Relaxed structures: Zr3V2C5

One point defect at a time was put into Zr3V2C5: C vacancy (next to 1 V and 5 Zr); Zr-on-V antisite; Zr vacancy (site 2 of 2). The perfect cell has 30 atoms. Its lattice was held, and the atoms relaxed.

Zr3V2C5 (C2/m), relaxed in r2SCAN:
{"group": "C2/m", "cell": {"a": 10.56, "b": 3.193, "c": 7.757, "beta": 119.37}, "sites": [["C", "2a", 0, 0, 0], ["C", "4i", 0.0925, 0.5, 0.3839], ["C", "4i", 0.1974, 0, 0.8203], ["V", "4i", 0.0953, 0.5, 0.8988], ["Zr", "2c", 0, 0, 0.5], ["Zr", "4i", 0.2011, 0, 0.2886]]}

Zr3V2C5 (C2/m), relaxed in PBEsol:
{"group": "C2/m", "cell": {"a": 10.478, "b": 3.166, "c": 7.678, "beta": 119.25}, "sites": [["C", "2a", 0, 0, 0], ["C", "4i", 0.093, 0.5, 0.384], ["C", "4i", 0.1967, 0, 0.8212], ["V", "4i", 0.0934, 0.5, 0.8986], ["Zr", "2c", 0, 0, 0.5], ["Zr", "4i", 0.2026, 0, 0.2892]]}

A neutral C vacancy (next to 1 V and 5 Zr) in Zr3V2C5 (C2/m), 30-atom cell, relaxed in r2SCAN:
29
Lattice="5.2802 -4.7891 0.0141 5.2802 4.7891 0.0141 -3.8221 0 6.7502" pbc="T T T"
C 5.254 -1.563 0.029
C -0.006 0 0.012
C 5.254 1.563 0.029
V 3.734 0 0.498
V 3.902 -3.053 0.719
V 3.902 3.053 0.719
C 2.492 -1.606 1.233
C 7.758 0 1.242
C 2.492 1.606 1.233
Zr 1.016 0 1.95
Zr 6.342 -1.619 1.958
Zr 6.342 1.619 1.958
C 4.787 -3.158 2.602
C 4.787 3.158 2.602
Zr 3.355 -1.607 3.437
Zr 8.645 0 3.382
Zr 3.355 1.607 3.437
C 1.966 -3.178 4.14
C 1.966 3.178 4.14
C 1.95 0 4.164
Zr 0.452 -1.618 4.761
Zr 0.452 1.618 4.761
Zr 5.762 0 4.954
C -1.024 0 5.549
C 4.239 -1.612 5.563
C 4.239 1.612 5.563
V 2.909 -3.132 6.098
V 2.782 0 6.11
V 2.909 3.132 6.098

A neutral C vacancy (next to 1 V and 5 Zr) in Zr3V2C5 (C2/m), 30-atom cell, relaxed in PBEsol:
29
Lattice="5.239 -4.7488 0.0229 5.239 4.7488 0.0229 -3.7808 0 6.6828" pbc="T T T"
C 5.216 -1.552 0.036
C 5.216 1.552 0.036
C 10.471 0 0.055
V 3.72 0 0.509
V 3.885 -3.051 0.716
V 3.885 3.051 0.716
C 2.48 -1.593 1.224
C 7.723 0 1.232
C 2.48 1.593 1.224
Zr 1.022 0 1.945
Zr 6.303 -1.601 1.954
Zr 6.303 1.601 1.954
C 4.759 -3.134 2.59
C 4.759 3.134 2.59
Zr 3.336 -1.593 3.408
Zr 8.588 0 3.37
Zr 3.336 1.593 3.408
C 1.953 -3.153 4.108
C 1.939 0 4.131
C 1.953 3.153 4.108
Zr 0.443 -1.605 4.722
Zr 0.443 1.605 4.722
Zr 5.714 0 4.903
C 4.208 -1.59 5.525
C -1.019 0 5.499
C 4.208 1.59 5.525
V 2.77 0 6.048
V 2.872 -3.12 6.051
V 2.872 3.12 6.051

A neutral Zr-on-V antisite in Zr3V2C5 (C2/m), 30-atom cell, relaxed in r2SCAN:
30
Lattice="5.2802 -4.7891 0.0141 5.2802 4.7891 0.0141 -3.8221 0 6.7502" pbc="T T T"
C 5.222 -1.678 0.044
C 5.222 1.678 0.044
V 3.892 -3.179 0.682
V 3.813 0 0.7
V 3.892 3.179 0.682
C 2.506 -1.58 1.224
C 2.506 1.58 1.224
C 7.794 0 1.329
Zr 1.004 0 1.943
Zr 6.292 -1.615 2.002
Zr 6.292 1.615 2.002
C 4.791 -3.196 2.609
C 4.786 0 2.614
C 4.791 3.196 2.609
Zr 3.376 -1.601 3.373
Zr -1.902 0 3.386
Zr 3.376 1.601 3.373
C 1.919 0 4.069
C 1.954 -3.198 4.162
C 1.954 3.198 4.162
Zr 0.449 -1.592 4.786
Zr 5.741 0 4.807
Zr 0.449 1.592 4.786
C 4.293 -1.656 5.536
C -1.05 0 5.548
C 4.293 1.656 5.536
V 2.865 -3.23 6.084
Zr 2.855 0 6.133
V 2.865 3.23 6.084
C 6.746 0 6.763

A neutral Zr-on-V antisite in Zr3V2C5 (C2/m), 30-atom cell, relaxed in PBEsol:
30
Lattice="5.239 -4.7488 0.0229 5.239 4.7488 0.0229 -3.7808 0 6.6828" pbc="T T T"
C 5.183 -1.661 0.052
C 5.183 1.661 0.052
V 3.867 -3.176 0.686
V 3.812 0 0.696
V 3.867 3.176 0.686
C 2.494 -1.572 1.212
C 2.494 1.572 1.212
C 7.754 0 1.327
Zr 1.013 0 1.926
Zr 6.258 -1.602 1.998
Zr 6.258 1.602 1.998
C 4.761 -3.173 2.595
C 4.758 0 2.594
C 4.761 3.173 2.595
Zr 3.356 -1.589 3.345
Zr 3.356 1.589 3.345
Zr -1.88 0 3.365
C 1.909 0 4.031
C 1.942 -3.169 4.13
C 1.942 3.169 4.13
Zr 0.444 -1.576 4.74
Zr 0.444 1.576 4.74
Zr 5.692 0 4.767
C 4.259 -1.643 5.497
C -1.036 0 5.502
C 4.259 1.643 5.497
V 2.832 -3.189 6.037
V 2.832 3.189 6.037
Zr 2.836 0 6.08
C 6.695 0 6.716

A neutral Zr vacancy (site 2 of 2) in Zr3V2C5 (C2/m), 30-atom cell, relaxed in r2SCAN:
{"group": "C2/m", "cell": {"a": 10.56, "b": 9.578, "c": 7.757, "beta": 119.37}, "sites": [["C", "2a", 0, 0, 0], ["C", "4g", 0, 0.3373, 0], ["C", "4i", 0.1017, 0.5, 0.3959], ["C", "4i", 0.2099, 0, 0.8502], ["C", "8j", 0.0893, 0.1717, 0.3683], ["C", "8j", 0.191, 0.3284, 0.8134], ["V", "4i", 0.0894, 0.5, 0.902], ["V", "8j", 0.0849, 0.1719, 0.8871], ["Zr", "4h", 0, 0.3317, 0.5], ["Zr", "4i", 0.1999, 0, 0.2846], ["Zr", "8j", 0.2107, 0.3375, 0.2926]]}

A neutral Zr vacancy (site 2 of 2) in Zr3V2C5 (C2/m), 30-atom cell, relaxed in PBEsol:
{"group": "C2/m", "cell": {"a": 10.478, "b": 9.498, "c": 7.678, "beta": 119.25}, "sites": [["C", "2a", 0, 0, 0], ["C", "4g", 0, 0.3364, 0], ["C", "4i", 0.0978, 0.5, 0.3897], ["C", "4i", 0.2031, 0, 0.8435], ["C", "8j", 0.0908, 0.1701, 0.3717], ["C", "8j", 0.1912, 0.3306, 0.816], ["V", "4i", 0.0857, 0.5, 0.8949], ["V", "8j", 0.0854, 0.1681, 0.8894], ["Zr", "4h", 0, 0.3303, 0.5], ["Zr", "4i", 0.2017, 0, 0.2873], ["Zr", "8j", 0.211, 0.3369, 0.2912]]}
